Relaxed structures: Sr2Ni3

In Sr2Ni3, every Sr atom was replaced by Ca or Ba. Each began in the structure of Sr2Ni3, and the atoms and the lattice relaxed within its symmetry.

Sr2Ni3 (P-3m1), relaxed in OFR2 (VASP):
{"group": "P-3m1", "cell": {"a": 4.051, "c": 8.606}, "sites": [["Ni", "1a", 0, 0, 0], ["Ni", "2d", "1/3", "2/3", 0.9604], ["Sr", "2d", "1/3", "2/3", 0.2797]]}

Ca2Ni3 (P-3m1), relaxed in r2SCAN (our DFT code):
{"group": "P-3m1", "cell": {"a": 3.992, "c": 8.045}, "sites": [["Ca", "2d", "1/3", "2/3", 0.2816], ["Ni", "1a", 0, 0, 0], ["Ni", "2d", "1/3", "2/3", 0.9527]]}

Ca2Ni3 (P-3m1), relaxed in OFR2 (VASP):
{"group": "P-3m1", "cell": {"a": 3.971, "c": 7.941}, "sites": [["Ca", "2d", "1/3", "2/3", 0.2843], ["Ni", "1a", 0, 0, 0], ["Ni", "2d", "1/3", "2/3", 0.951]]}

Ba2Ni3 (P-3m1), relaxed in PBEsol (our DFT code):
{"group": "P-3m1", "cell": {"a": 4.132, "c": 9.023}, "sites": [["Ba", "2d", "1/3", "2/3", 0.2675], ["Ni", "1a", 0, 0, 0], ["Ni", "2d", "1/3", "2/3", 0.9682]]}

Ba2Ni3 (P-3m1), relaxed in OFR2 (VASP):
{"group": "P-3m1", "cell": {"a": 4.139, "c": 9.089}, "sites": [["Ba", "2d", "1/3", "2/3", 0.2677], ["Ni", "1a", 0, 0, 0], ["Ni", "2d", "1/3", "2/3", 0.9688]]}

Ba2Ni3 (P-3m1), relaxed in HSE06 (our DFT code):
{"group": "P-3m1", "cell": {"a": 4.215, "c": 9.077}, "sites": [["Ba", "2d", "1/3", "2/3", 0.2612], ["Ni", "1a", 0, 0, 0], ["Ni", "2d", "1/3", "2/3", 0.9677]]}

Ca2Ni3 (P-3m1), held on the lattice of Sr2Ni3, relaxed in r2SCAN (our DFT code):
{"group": "P-3m1", "cell": {"a": 4.071, "c": 8.698}, "sites": [["Ca", "2d", "1/3", "2/3", 0.2612], ["Ni", "1a", 0, 0, 0], ["Ni", "2d", "1/3", "2/3", 0.9583]]}

Ca2Ni3 (P-3m1), held on the lattice of Sr2Ni3, relaxed in OFR2 (VASP):
{"group": "P-3m1", "cell": {"a": 4.051, "c": 8.599}, "sites": [["Ca", "2d", "1/3", "2/3", 0.2638], ["Ni", "1a", 0, 0, 0], ["Ni", "2d", "1/3", "2/3", 0.957]]}
